Relaxed structures from a DFT study of H on O's site in WO3 (P21/c)

They can include metastable forms and reference structures, such as a clean host or a free molecule. Learned potentials proposed many of the starting structures, and made any amorphous part.

A periodic cell (HO47W16, charge +1), relaxed in r2SCAN:
64
Lattice="0 -10.3897 0 10.5708 0 0.0118 5.0934 -5.1948 7.7434" pbc="T T T"
O 3.997 -6.82 0.059
O 9.292 -6.844 0.065
O 3.972 -1.614 0.071
O 9.277 -1.619 0.067
O 2.394 -10.557 1.666
O 7.687 -10.606 1.691
O 4.996 -10.173 1.681
O 10.283 -10.146 1.715
W 1.25 -9.177 1.662
W 6.536 -9.203 1.665
O 7.701 -5.389 1.703
O 2.503 -5.305 1.666
O 10.385 -5.092 1.697
O 5.062 -4.995 1.697
W 1.273 -3.981 1.658
W 6.51 -3.915 1.685
H 10.659 -7.596 2.123
W 3.927 -11.755 2.216
W 9.226 -11.783 2.214
O 8.103 -8.019 2.186
O 2.68 -7.906 2.191
O 5.454 -7.591 2.193
W 3.937 -6.582 2.211
W 9.096 -6.514 2.153
O 2.777 -2.75 2.2
O 8.084 -2.814 2.2
O 5.47 -2.371 2.202
O 10.754 -2.395 2.185
O 6.504 -9.426 3.822
O 11.744 -9.343 3.801
O 6.509 -4.223 3.829
O 11.796 -4.226 3.828
O 9.166 -11.368 3.917
O 3.874 -11.327 3.914
O 9.248 -6.25 3.877
O 3.893 -6.165 3.914
O 4.912 -13.191 5.533
W 6.467 -8.998 5.529
W 11.747 -8.996 5.535
O 7.615 -7.606 5.536
W 6.453 -3.796 5.533
W 11.748 -3.805 5.535
O 10.204 -13.209 5.569
O 7.604 -12.801 5.558
O 12.893 -12.802 5.559
O 4.925 -8.005 5.561
O 10.205 -8.018 5.62
O 12.896 -7.611 5.563
O 7.954 -5.03 6.037
W 9.143 -11.605 6.093
W 14.427 -11.607 6.095
O 5.346 -10.589 6.06
O 10.645 -10.593 6.053
O 7.95 -10.225 6.064
O 13.227 -10.231 6.064
W 9.14 -6.411 6.107
W 14.434 -6.406 6.101
O 5.358 -5.385 6.07
O 10.637 -5.401 6.064
O 13.236 -5.035 6.063
O 11.698 -13.972 7.709
O 6.36 -13.911 7.714
O 6.397 -8.759 7.697
O 11.705 -8.758 7.718

A periodic cell (HO47W16, charge +1), relaxed in r2SCAN:
64
Lattice="0 -10.3897 0 10.5708 0 0.0118 5.0934 -5.1948 7.7434" pbc="T T T"
O 3.974 -6.819 0.037
O 9.244 -6.799 0.039
O 3.977 -1.644 0.029
O 9.248 -1.614 0.051
W 1.25 -9.139 1.632
W 1.244 -3.981 1.648
O 7.732 -10.548 1.689
O 5.033 -10.199 1.66
W 6.53 -9.178 1.651
O 2.438 -5.366 1.68
O 7.713 -5.366 1.69
O 5.032 -4.995 1.677
O 10.318 -5.005 1.68
W 6.53 -3.995 1.697
O 2.425 -10.523 1.755
O 10.343 -10.171 1.76
W 3.935 -11.785 2.204
W 9.204 -11.784 2.221
O 8.064 -7.97 2.192
O 5.45 -7.579 2.169
O 10.759 -7.589 2.242
W 3.912 -6.587 2.22
W 9.217 -6.587 2.223
O 2.776 -2.777 2.181
O 8.065 -2.791 2.21
O 5.473 -2.392 2.182
O 10.749 -2.38 2.173
O 2.757 -7.981 2.257
O 6.487 -9.418 3.82
O 6.5 -4.254 3.813
O 11.776 -4.226 3.825
O 3.91 -11.381 3.91
O 9.159 -11.371 3.928
O 3.895 -6.151 3.92
O 9.151 -6.154 3.921
H 11.776 -9.422 3.992
O 4.909 -13.216 5.545
O 7.586 -12.804 5.54
O 12.883 -12.807 5.545
W 6.449 -8.994 5.524
O 10.219 -8.024 5.512
O 7.601 -7.606 5.537
O 12.876 -7.615 5.522
W 6.458 -3.817 5.515
W 11.731 -3.805 5.528
O 10.187 -13.209 5.563
O 4.904 -8.008 5.559
W 11.746 -8.979 5.697
O 13.213 -10.225 5.943
O 10.639 -10.58 6.034
W 9.12 -11.608 6.075
W 14.434 -11.631 6.067
O 5.336 -10.593 6.058
O 7.935 -10.23 6.053
W 9.123 -6.4 6.072
W 14.436 -6.394 6.089
O 5.369 -5.393 6.08
O 10.633 -5.408 6.058
O 7.95 -5.012 6.058
O 13.232 -5.034 6.05
O 11.69 -13.96 7.689
O 6.395 -13.935 7.68
O 6.401 -8.767 7.684
O 11.722 -8.731 7.713

A periodic cell (HO47W16, charge +1), relaxed in r2SCAN:
64
Lattice="0 -10.3897 0 10.5708 0 0.0118 5.0934 -5.1948 7.7434" pbc="T T T"
O 3.969 -6.814 0.024
O 3.959 -1.633 0.04
O 9.262 -6.802 0.052
O 9.207 -1.662 0.051
W 1.237 -9.165 1.632
W 1.246 -3.973 1.65
O 7.724 -10.551 1.696
O 2.433 -10.54 1.686
O 5.035 -10.18 1.667
O 10.324 -10.192 1.7
W 6.535 -9.169 1.653
O 7.718 -5.354 1.706
O 2.443 -5.348 1.696
O 5.026 -4.99 1.676
O 10.321 -4.992 1.691
W 6.528 -3.976 1.664
O 2.791 -7.972 2.128
W 3.922 -11.769 2.21
W 9.194 -11.784 2.223
O 8.067 -7.971 2.21
O 5.471 -7.56 2.173
O 10.755 -7.573 2.19
W 3.922 -6.583 2.217
W 9.211 -6.578 2.227
O 2.769 -2.766 2.199
O 8.047 -2.784 2.248
O 5.461 -2.378 2.176
O 10.739 -2.376 2.168
O 6.487 -9.414 3.829
O 6.466 -4.244 3.839
O 11.776 -4.205 3.834
O 3.887 -11.349 3.918
O 9.182 -11.337 3.926
O 11.865 -9.34 3.86
O 3.825 -6.244 3.947
O 9.169 -6.158 3.935
O 10.201 -13.187 5.548
O 7.596 -12.801 5.528
W 6.438 -8.992 5.529
O 7.625 -7.627 5.538
W 6.43 -3.811 5.534
W 11.73 -3.784 5.537
O 4.903 -13.207 5.556
O 12.901 -12.796 5.572
W 11.684 -9.129 5.586
O 4.868 -8.043 5.554
O 10.351 -7.921 5.571
H 12.918 -7.716 5.657
O 13.149 -5.148 6.02
W 9.071 -11.635 6.062
W 14.438 -11.593 6.091
O 5.396 -10.621 6.057
O 10.677 -10.628 6.051
O 7.968 -10.21 6.052
O 13.299 -10.149 6.059
W 9.111 -6.375 6.09
W 14.419 -6.43 6.096
O 5.329 -5.418 6.086
O 10.579 -5.333 6.095
O 7.906 -5.021 6.068
O 6.378 -13.95 7.669
O 11.714 -13.952 7.689
O 6.402 -8.765 7.68
O 11.724 -8.749 7.7

A periodic cell (HO119W40, charge +1), relaxed in r2SCAN:
160
Lattice="5.0934 -10.3897 7.7434 -10.3788 -5.1948 -7.7494 5.4774 -10.3897 -7.7316" pbc="T T T"
W -3.64 -14.391 -13.811
O -3.765 -14.508 -11.691
O -1.013 -16.562 -11.58
O -6.212 -11.443 -11.604
W -3.744 -14.19 -9.951
W 1.54 -14.195 -9.951
O 0.025 -18.387 -9.921
O -2.574 -18.012 -9.945
O -5.274 -13.208 -9.855
O 0.014 -13.196 -9.921
O -2.588 -12.798 -9.922
O -2.237 -15.407 -9.496
O -7.501 -10.216 -9.513
W -1.06 -21.988 -9.397
O -2.232 -20.602 -9.423
W -1.064 -16.799 -9.414
O -4.821 -15.797 -9.446
O 0.452 -15.788 -9.425
W -6.341 -11.603 -9.398
W -1.057 -11.598 -9.389
O -4.82 -10.603 -9.42
O -2.224 -10.21 -9.423
O 1.503 -19.145 -7.788
O -3.749 -13.988 -7.786
O 1.503 -13.963 -7.784
O -3.769 -8.772 -7.78
O -1.125 -22.411 -7.684
O -1.151 -17.186 -7.703
O -6.441 -11.977 -7.687
O -1.121 -12.018 -7.683
O 4.161 -11.999 -7.676
O -6.41 -6.827 -7.694
O 2.667 -20.907 -6.07
O -0.003 -20.663 -6.059
W 1.46 -19.562 -6.082
O -0.075 -15.383 -6.052
O 5.202 -15.367 -6.06
W -3.838 -14.376 -6.075
W 1.441 -14.368 -6.077
O -2.683 -10.598 -6.054
O -5.368 -10.173 -6.056
O -0.09 -10.176 -6.057
W -3.828 -9.203 -6.079
W 1.441 -9.203 -6.078
O -7.974 -5.363 -6.065
O -5.363 -5.007 -6.09
O -2.684 -15.777 -6.023
O 2.61 -15.758 -6.046
O 2.597 -10.593 -6.042
O 5.182 -10.141 -6.028
H 0.265 -23.158 -5.684
W -1.3 -22.088 -5.581
O 0.341 -18.001 -5.572
O 2.976 -13.176 -5.552
O -4.92 -12.771 -5.578
O 0.377 -12.772 -5.552
O 5.666 -12.762 -5.573
O -7.6 -7.977 -5.574
O -2.295 -7.998 -5.551
O 0.406 -7.569 -5.565
O 2.825 -23.464 -5.528
O -2.327 -18.371 -5.55
O 2.95 -18.338 -5.543
W -1.164 -16.971 -5.529
W 4.112 -16.945 -5.523
O -2.313 -13.183 -5.542
W -6.445 -11.772 -5.529
W -1.159 -11.79 -5.522
W 4.129 -11.779 -5.524
O 3.008 -8.011 -5.544
O -4.898 -7.587 -5.547
W -6.414 -6.609 -5.549
W -1.142 -6.607 -5.534
O 1.407 -19.808 -3.916
O -3.887 -14.604 -3.912
O 1.401 -14.609 -3.916
O 6.673 -14.608 -3.921
O -3.878 -9.425 -3.923
O 1.397 -9.413 -3.925
O -3.895 -4.22 -3.928
O 4.075 -21.744 -3.813
O -1.2 -16.567 -3.82
O 4.08 -16.548 -3.815
O -6.49 -11.364 -3.82
O -1.209 -11.364 -3.819
O 4.08 -11.375 -3.815
O -1.19 -6.178 -3.831
W 1.356 -19.393 -2.208
W 6.637 -19.387 -2.2
O -0.169 -18.396 -2.173
O 5.112 -18.391 -2.17
O -2.768 -18.002 -2.2
O 2.519 -18.002 -2.183
O 7.799 -17.999 -2.175
W -3.937 -14.192 -2.206
W 1.354 -14.198 -2.208
W 6.635 -14.203 -2.213
O -5.46 -13.191 -2.183
O -0.167 -13.195 -2.169
O 5.115 -13.201 -2.163
O -2.767 -12.808 -2.182
O 2.519 -12.808 -2.182
W -3.926 -9.002 -2.216
W 1.353 -9.002 -2.216
O -0.167 -8 -2.174
O -2.763 -7.614 -2.2
O 2.52 -7.614 -2.195
W 1.347 -3.804 -2.219
O -0.172 -2.798 -2.174
O -2.771 -2.417 -2.189
O 5.556 -20.989 -1.671
O 8.152 -20.597 -1.683
W -1.256 -16.795 -1.659
O -5.02 -15.789 -1.68
O 0.263 -15.793 -1.679
O 5.555 -15.795 -1.668
O -2.427 -15.407 -1.675
O 2.866 -15.408 -1.684
W -1.253 -11.6 -1.652
W 4.03 -11.599 -1.658
O -5.022 -10.592 -1.678
O 0.268 -10.594 -1.675
O -2.422 -10.21 -1.685
O 2.868 -10.207 -1.692
W -1.252 -6.402 -1.664
O 0.271 -5.399 -1.686
O -2.423 -5.017 -1.706
W 4.032 -16.795 -1.648
O 1.338 -3.594 -0.06
O 6.612 -19.169 -0.038
O 1.329 -13.968 -0.038
O -4.004 -13.925 -0.032
O 6.603 -13.937 -0.037
O 1.314 -8.757 -0.04
O -1.321 -6.813 0.043
O 3.967 -17.212 0.06
O -1.325 -12.018 0.053
O 3.964 -12 0.054
O 2.431 -15.771 1.704
O 7.701 -15.748 1.723
O 5.033 -15.378 1.666
W 1.256 -14.399 1.663
W 6.459 -14.263 1.677
O 2.414 -10.556 1.697
O -0.249 -10.197 1.692
O 5.013 -10.174 1.694
W 1.231 -9.133 1.669
O 2.411 -5.378 1.717
W 1.254 -3.982 1.653
O 2.747 -13.152 2.198
O 0.107 -12.825 2.18
O 5.438 -12.754 2.158
W -1.362 -11.765 2.213
W 3.857 -11.72 2.205
O 2.773 -7.976 2.195
O 0.166 -7.574 2.176
O 6.469 -14.595 3.812
O 1.207 -9.412 3.822
O 3.873 -11.35 3.916
W 3.838 -11.595 6.091

A periodic cell (HO47W16, charge +1), relaxed in HSE06:
64
Lattice="0 -10.3897 0 10.5708 0 0.0118 5.0934 -5.1948 7.7434" pbc="T T T"
O 3.989 -6.764 0.053
O 9.283 -6.782 0.065
O 3.964 -1.558 0.062
O 9.273 -1.561 0.062
O 7.725 -10.561 1.738
O 2.434 -10.515 1.716
O 5.036 -10.208 1.711
W 1.256 -9.185 1.668
W 6.543 -9.206 1.667
O 2.54 -5.269 1.72
O 10.428 -5.132 1.731
O 5.103 -5.029 1.728
W 1.275 -3.992 1.661
W 6.501 -3.905 1.682
O 10.318 -10.172 1.752
O 7.748 -5.336 1.759
O 8.075 -7.978 2.148
O 2.643 -7.866 2.15
O 5.419 -7.625 2.146
H 10.653 -7.622 2.072
O 10.717 -2.43 2.142
W 3.915 -11.754 2.212
W 9.226 -11.785 2.213
W 3.937 -6.587 2.208
W 9.1 -6.512 2.167
O 8.044 -2.766 2.159
O 2.738 -2.711 2.16
O 5.428 -2.4 2.157
O 6.494 -9.37 3.826
O 11.731 -9.28 3.805
O 6.497 -4.166 3.83
O 11.784 -4.173 3.833
O 3.88 -11.383 3.908
O 9.179 -11.425 3.912
O 9.261 -6.298 3.877
O 3.901 -6.224 3.906
W 6.466 -8.997 5.53
W 11.742 -8.992 5.534
W 6.454 -3.797 5.532
W 11.748 -3.806 5.537
O 4.948 -13.159 5.579
O 10.24 -13.177 5.612
O 7.641 -12.847 5.601
O 12.929 -12.848 5.599
O 4.961 -7.973 5.605
O 7.65 -7.651 5.579
O 12.931 -7.657 5.603
O 10.24 -7.984 5.66
O 5.309 -10.558 6.029
O 10.608 -10.56 6.018
O 7.914 -10.269 6.013
O 13.188 -10.271 6.01
O 5.321 -5.354 6.036
O 10.601 -5.37 6.034
O 7.917 -5.073 5.991
O 13.2 -5.079 6.012
W 9.14 -11.603 6.09
W 14.421 -11.602 6.095
W 9.136 -6.408 6.101
W 14.429 -6.404 6.099
O 6.361 -13.969 7.721
O 11.704 -14.029 7.714
O 6.406 -8.822 7.705
O 11.703 -8.812 7.721

A periodic cell (HO47W16, net moment 1 μB), relaxed in HSE06:
64
Lattice="0 -10.3897 0 10.5708 0 0.0118 5.0934 -5.1948 7.7434" pbc="T T T"
O 3.987 -6.777 0.038
O 9.296 -6.792 0.048
O 3.982 -1.583 0.046
O 9.28 -1.561 0.049
O 2.473 -10.51 1.682
O 7.757 -10.531 1.732
O 5.105 -10.278 1.727
W 1.316 -9.148 1.652
W 6.563 -9.126 1.663
O 2.533 -5.283 1.72
O 7.792 -5.319 1.748
W 1.295 -3.916 1.662
W 6.551 -3.872 1.68
O 10.372 -10.193 1.778
O 10.458 -5.165 1.755
O 5.144 -5.092 1.754
O 2.607 -7.864 2.135
O 8.045 -7.947 2.123
O 5.347 -7.704 2.137
H 10.631 -7.669 2.061
O 2.705 -2.698 2.134
O 8 -2.722 2.143
O 10.644 -2.484 2.125
W 3.938 -11.711 2.205
W 9.209 -11.705 2.209
W 3.939 -6.494 2.199
W 9.145 -6.471 2.167
O 5.368 -2.479 2.165
O 6.514 -9.377 3.833
O 11.76 -9.308 3.814
O 6.522 -4.186 3.835
O 11.797 -4.178 3.838
O 3.874 -11.39 3.913
O 9.171 -11.417 3.923
O 9.259 -6.303 3.89
O 3.889 -6.222 3.917
W 6.467 -9.008 5.531
W 11.748 -9.009 5.535
W 6.461 -3.811 5.532
W 11.747 -3.815 5.538
O 4.95 -13.175 5.563
O 10.235 -13.188 5.596
O 12.927 -12.851 5.602
O 7.639 -12.848 5.595
O 4.958 -7.985 5.593
O 10.241 -7.998 5.637
O 7.647 -7.652 5.586
O 12.928 -7.661 5.613
O 5.32 -10.571 6.019
O 10.615 -10.575 6.017
O 7.921 -10.268 6.019
O 13.199 -10.275 6.017
O 5.33 -5.37 6.023
O 10.612 -5.383 6.031
O 7.929 -5.077 5.998
O 13.207 -5.077 6.016
W 9.139 -11.614 6.08
W 14.427 -11.616 6.083
W 9.143 -6.423 6.088
W 14.429 -6.414 6.087
O 6.365 -13.979 7.691
O 11.687 -14.018 7.694
O 6.397 -8.824 7.69
O 11.686 -8.824 7.707

A periodic cell (HO47W16, charge +1), relaxed in DD-RSH-CAM:
64
Lattice="0 -10.3897 0 10.5708 0 0.0118 5.0934 -5.1948 7.7434" pbc="T T T"
O 3.987 -6.685 0.044
O 9.28 -6.703 0.062
O 3.962 -1.483 0.054
O 9.272 -1.483 0.053
W 1.272 -9.187 1.675
W 6.547 -9.208 1.673
W 1.28 -3.999 1.667
W 6.502 -3.912 1.679
O 2.489 -10.461 1.775
O 7.774 -10.502 1.799
O 5.089 -10.256 1.762
O 10.372 -10.208 1.803
O 7.804 -5.272 1.818
O 2.586 -5.216 1.784
O 10.482 -5.177 1.782
O 5.155 -5.075 1.775
H 10.614 -7.655 2.028
O 8.035 -7.921 2.093
O 2.605 -7.817 2.094
O 5.369 -7.665 2.09
O 2.691 -2.66 2.102
O 7.995 -2.708 2.101
O 10.668 -2.475 2.088
O 5.377 -2.45 2.099
W 3.912 -11.762 2.208
W 9.224 -11.786 2.206
W 3.933 -6.589 2.201
W 9.101 -6.503 2.171
O 6.487 -9.293 3.833
O 11.73 -9.206 3.812
O 6.491 -4.088 3.835
O 11.777 -4.097 3.841
O 3.885 -11.464 3.901
O 9.187 -11.502 3.903
O 9.254 -6.362 3.873
O 3.905 -6.302 3.897
W 6.469 -8.997 5.536
W 11.745 -8.989 5.536
W 6.457 -3.796 5.536
W 11.751 -3.805 5.543
O 4.997 -13.116 5.634
O 7.695 -7.707 5.638
O 10.29 -13.134 5.664
O 7.687 -12.904 5.658
O 12.976 -12.905 5.658
O 5.011 -7.93 5.658
O 10.291 -7.937 5.706
O 12.977 -7.714 5.658
O 13.139 -10.326 5.95
O 7.866 -5.129 5.935
O 5.253 -10.513 5.981
O 10.553 -10.514 5.967
O 7.864 -10.326 5.952
O 5.267 -5.311 5.984
O 10.546 -5.325 5.983
O 13.15 -5.136 5.953
W 9.134 -11.6 6.084
W 14.414 -11.598 6.093
W 9.128 -6.404 6.097
W 14.423 -6.401 6.094
O 11.701 -14.105 7.722
O 6.362 -14.047 7.73
O 6.409 -8.904 7.713
O 11.697 -8.889 7.724

A periodic cell (HO47W16, net moment 1 μB), relaxed in DD-RSH-CAM:
64
Lattice="0 -10.3897 0 10.5708 0 0.0118 5.0934 -5.1948 7.7434" pbc="T T T"
O 3.989 -6.689 0.029
O 9.295 -6.706 0.042
O 3.989 -1.503 0.035
O 9.285 -1.476 0.041
O 2.533 -10.453 1.74
W 1.325 -9.141 1.657
W 6.566 -9.124 1.668
W 1.298 -3.915 1.669
W 6.54 -3.864 1.681
O 7.819 -10.469 1.796
O 5.172 -10.34 1.791
O 10.435 -10.244 1.834
O 7.84 -5.26 1.812
O 2.575 -5.237 1.793
O 10.505 -5.213 1.814
O 5.198 -5.149 1.812
H 10.587 -7.717 2.023
O 8.002 -7.886 2.064
O 2.569 -7.82 2.073
O 5.298 -7.756 2.072
O 7.946 -2.662 2.075
O 2.649 -2.646 2.071
O 5.307 -2.541 2.098
O 10.592 -2.537 2.063
W 3.932 -11.711 2.196
W 9.208 -11.702 2.201
W 3.941 -6.49 2.194
W 9.14 -6.454 2.175
O 6.509 -9.29 3.84
O 11.764 -9.232 3.82
O 6.519 -4.101 3.842
O 11.787 -4.096 3.846
O 3.876 -11.474 3.901
O 9.18 -11.505 3.912
O 9.238 -6.365 3.891
O 3.899 -6.311 3.907
W 6.473 -9.008 5.538
W 11.752 -9.006 5.535
W 6.466 -3.808 5.539
W 11.753 -3.814 5.545
O 4.998 -13.131 5.62
O 10.285 -13.144 5.655
O 7.685 -12.902 5.656
O 12.972 -12.905 5.663
O 10.292 -7.95 5.677
O 5.006 -7.944 5.653
O 7.69 -7.706 5.652
O 12.975 -7.716 5.673
O 7.878 -5.128 5.95
O 5.266 -10.527 5.964
O 10.562 -10.528 5.96
O 7.872 -10.324 5.951
O 13.15 -10.328 5.953
O 5.277 -5.327 5.964
O 10.558 -5.337 5.975
O 13.159 -5.133 5.952
W 9.137 -11.608 6.073
W 14.422 -11.613 6.08
W 9.137 -6.419 6.08
W 14.426 -6.411 6.082
O 6.357 -14.057 7.699
O 11.688 -14.103 7.702
O 6.401 -8.917 7.701
O 11.677 -8.905 7.715
